Crystal record: Mg3Zn2HgO6 (C2)

This crystal was built from MgZnO2 (P-4m2; itself made from ZnO by substitution) by replacing 33.3% of the Zn by Hg in an ordered pattern.

Method
We optimised the atoms and lattice with plane-wave PBEsol in our DFT code, keeping the symmetry. We then ran the hybrid HSE06 (VASP) and mBJ (VASP) on the result. For comparison we relaxed it with the machine-learned potential MACE-MPA-0.

Computing times, on virtual CPUs of a shared Intel Xeon (Granite Rapids) server
Method | k-points | One run
PBEsol (our DFT code) | 6×6×4 | 1.7 min on 1 CPU
mBJ (VASP) | 6×6×4 | not given
HSE06 (VASP) | 3×3×2 | not given
MACE-MPA-0 | n/a | under 1 s on 1 CPU
One run is the wall time to compute the 12-atom cell from scratch, at fixed geometry with those k-points, plus any analysis of its bands, orbitals and charges, which differs between methods.

Spin-orbit coupling is left out of the properties listed below, though the crystal holds Hg.

Structure
Monoclinic, C2 (No. 5), with a = 10.262 Å, b = 4.700 Å, c = 6.555 Å, β = 106.8°
O 4c (0.1861, 0.384, 0.594), 4c (0.4968, 0.444, 0.225), 4c (0.1649, 0.421, 0.084)
Mg 4c (0.1659, 0.168, 0.328), 2a (0, 0.667, 0)
Hg 2b (0, 0.662, 1/2)
Zn 4c (0.3280, 0.668, 0.155)

Mg has 4 O at 1.97 to 1.99 Å; Zn has 4 O at 1.96 to 1.99 Å; Hg has 4 O at 2.23 to 2.25 Å.

Properties
Property | Method and value
Band gap (eV) | PBEsol gives 0.94, HSE06 gives 2.50, mBJ gives 2.40
Formation energy (eV/atom) | PBEsol gives −1.841, MACE-MPA-0 gives −1.946
Volume per atom (Å³) | PBEsol gives 12.61, MACE-MPA-0 gives 13.10
Bulk modulus (GPa) | PBEsol gives 122, MACE-MPA-0 gives 103
Harmonic-mean electron mass (m_e) | PBEsol gives 0.208
Harmonic-mean hole mass (m_e) | PBEsol gives 0.62
Shear modulus (GPa) | PBEsol gives 35, MACE-MPA-0 gives 36

In PBEsol the gap is direct in this ordered cell; the valence edge is mainly O p.

Stability
At 0 K, PBEsol finds no imaginary vibration at the zone centre.